Relaxed structures: Ga2SeS

In Ga2SeS, every Ga atom was replaced by Al or In. Each began in the structure of Ga2SeS, and the atoms and the lattice relaxed within its symmetry.

Ga2SeS (P-6m2), relaxed in PBE+D3(BJ):
{"group": "P-6m2", "cell": {"a": 3.681, "c": 15.703}, "sites": [["Ga", "2g", 0, 0, 0.4223], ["Ga", "2i", "2/3", "1/3", 0.0781], ["S", "2g", 0, 0, 0.1446], ["Se", "2i", "2/3", "1/3", 0.3448]]}
